Relaxed structures: ScCu4Sn

In ScCu4Sn, a fraction x of the Cu atoms was replaced by Au. Every composition used one cell of 6 atoms with 4 of these sites, and the atoms and the lattice relaxed.

ScCu4Sn (F-43m), relaxed in LDA (GPAW):
{"group": "F-43m", "cell": {"a": 6.927}, "sites": [["Cu", "16e", 0.1255, 0.1255, 0.6255], ["Sc", "4a", 0, 0, 0], ["Sn", "4c", 0.25, 0.25, 0.25]]}

ScCu4Sn (F-43m), relaxed in GAM (VASP):
{"group": "F-43m", "cell": {"a": 7.197}, "sites": [["Cu", "16e", 0.1253, 0.1253, 0.6253], ["Sc", "4a", 0, 0, 0], ["Sn", "4c", 0.25, 0.25, 0.25]]}

ScCu4Sn (F-43m), relaxed in r2SCAN+SOC (our DFT code):
{"group": "F-43m", "cell": {"a": 7.041}, "sites": [["Cu", "16e", 0.1255, 0.1255, 0.6255], ["Sc", "4a", 0, 0, 0], ["Sn", "4c", 0.25, 0.25, 0.25]]}

ScCu4Sn (F-43m), relaxed in HSE06 (our DFT code):
{"group": "F-43m", "cell": {"a": 7.107}, "sites": [["Cu", "16e", 0.1256, 0.1256, 0.6256], ["Sc", "4a", 0, 0, 0], ["Sn", "4c", 0.25, 0.25, 0.25]]}

ScCu4Sn (F-43m), relaxed in optB88-vdW (SIESTA):
{"group": "F-43m", "cell": {"a": 7.123}, "sites": [["Cu", "16e", 0.1258, 0.1258, 0.6258], ["Sc", "4a", 0, 0, 0], ["Sn", "4c", 0.25, 0.25, 0.25]]}

ScCu3AuSn (R3m), relaxed in PBEsol (our DFT code):
{"group": "R3m", "cell": {"a": 4.953, "c": 13.241}, "sites": [["Au", "3a", 0, 0, 0.6311], ["Cu", "9b", 0.1671, 0.3341, 0.4624], ["Sc", "3a", 0, 0, 0.0007], ["Sn", "3a", 0, 0, 0.2311]]}

ScCu3AuSn (R3m), relaxed in GAM (VASP) (doubtful: it relaxed to a cell whose proportions differ from the given one's by over 8%):
{"group": "R3m", "cell": {"a": 5.169, "c": 13.125}, "sites": [["Au", "3a", 0, 0, 0.6272], ["Cu", "9b", 0.167, 0.3339, 0.4596], ["Sc", "3a", 0, 0, 0.0008], ["Sn", "3a", 0, 0, 0.2433]]}

ScCu2Au2Sn (Imm2), unstable to distortion according to a learned potential, relaxed in PBEsol (our DFT code):
{"group": "Imm2", "cell": {"a": 5.135, "b": 5.62, "c": 6.99}, "sites": [["Au", "4d", 0, 0.2535, 0.6262], ["Cu", "4c", 0.2478, 0.5, 0.8789], ["Sc", "2a", 0, 0, 0.0046], ["Sn", "2b", 0, 0.5, 0.2353]]}

ScCu2Au2Sn (Imm2), unstable to distortion according to a learned potential, relaxed in LDA (GPAW):
{"group": "Imm2", "cell": {"a": 5.046, "b": 5.666, "c": 6.898}, "sites": [["Au", "4d", 0, 0.2541, 0.3741], ["Cu", "4c", 0.2478, 0.5, 0.1209], ["Sc", "2a", 0, 0, 0.9944], ["Sn", "2b", 0, 0.5, 0.7655]]}

ScCu2Au2Sn (Imm2), unstable to distortion according to a learned potential, relaxed in GAM (VASP):
{"group": "Imm2", "cell": {"a": 5.291, "b": 5.634, "c": 7.335}, "sites": [["Au", "4d", 0, 0.252, 0.3739], ["Cu", "4c", 0.2485, 0.5, 0.1228], ["Sc", "2a", 0, 0, 0.9963], ["Sn", "2b", 0, 0.5, 0.7601]]}

ScCu2Au2Sn (Imm2), unstable to distortion according to a learned potential, relaxed in r2SCAN+SOC (our DFT code):
{"group": "Imm2", "cell": {"a": 5.166, "b": 5.66, "c": 7.001}, "sites": [["Au", "4d", 0, 0.2541, 0.3738], ["Cu", "4c", 0.2473, 0.5, 0.1204], ["Sc", "2a", 0, 0, 0.9954], ["Sn", "2b", 0, 0.5, 0.7662]]}

ScCu2Au2Sn (Imm2), unstable to distortion according to a learned potential, relaxed in HSE06 (our DFT code):
{"group": "Imm2", "cell": {"a": 5.298, "b": 5.577, "c": 7.058}, "sites": [["Au", "4d", 0, 0.2531, 0.3742], ["Cu", "4c", 0.2454, 0.5, 0.1199], ["Sc", "2a", 0, 0, 0.997], ["Sn", "2b", 0, 0.5, 0.7648]]}

ScCu2Au2Sn (Imm2), unstable to distortion according to a learned potential, relaxed in optB88-vdW (SIESTA):
{"group": "Imm2", "cell": {"a": 5.175, "b": 5.809, "c": 7.119}, "sites": [["Au", "4d", 0, 0.2535, 0.3727], ["Cu", "4c", 0.2497, 0, 0.6233], ["Sc", "2a", 0, 0, 0.9946], ["Sn", "2b", 0, 0.5, 0.7635]]}

ScCuAu3Sn (R3m), unstable to distortion according to a learned potential, relaxed in PBEsol (our DFT code):
{"group": "R3m", "cell": {"a": 5.509, "c": 12.379}, "sites": [["Au", "9b", 0.0017, 0.5008, 0.8757], ["Cu", "3a", 0, 0, 0.3758], ["Sc", "3a", 0, 0, 0.9996], ["Sn", "3a", 0, 0, 0.7475]]}

ScCuAu3Sn (R3m), unstable to distortion according to a learned potential, relaxed in GAM (VASP):
{"group": "R3m", "cell": {"a": 5.627, "c": 12.92}, "sites": [["Au", "9b", 0.0014, 0.5007, 0.8752], ["Cu", "3a", 0, 0, 0.3751], ["Sc", "3a", 0, 0, 0.0009], ["Sn", "3a", 0, 0, 0.7484]]}

ScAu4Sn (F-43m), unstable to distortion according to a learned potential, relaxed in GAM (VASP):
{"group": "F-43m", "cell": {"a": 7.984}, "sites": [["Au", "16e", 0.1253, 0.1253, 0.6253], ["Sc", "4a", 0, 0, 0], ["Sn", "4c", 0.25, 0.25, 0.25]]}

ScAu4Sn (F-43m), unstable to distortion according to a learned potential, relaxed in r2SCAN+SOC (our DFT code):
{"group": "F-43m", "cell": {"a": 7.79}, "sites": [["Au", "16e", 0.1253, 0.1253, 0.6253], ["Sc", "4a", 0, 0, 0], ["Sn", "4c", 0.25, 0.25, 0.25]]}

ScAu4Sn (F-43m), unstable to distortion according to a learned potential, relaxed in HSE06 (our DFT code):
{"group": "F-43m", "cell": {"a": 7.816}, "sites": [["Au", "16e", 0.1253, 0.1253, 0.6253], ["Sc", "4a", 0, 0, 0], ["Sn", "4c", 0.25, 0.25, 0.25]]}

ScAu4Sn (F-43m), unstable to distortion according to a learned potential, relaxed in optB88-vdW (SIESTA):
{"group": "F-43m", "cell": {"a": 7.924}, "sites": [["Au", "16e", 0.1253, 0.1253, 0.6253], ["Sc", "4a", 0, 0, 0], ["Sn", "4c", 0.25, 0.25, 0.25]]}
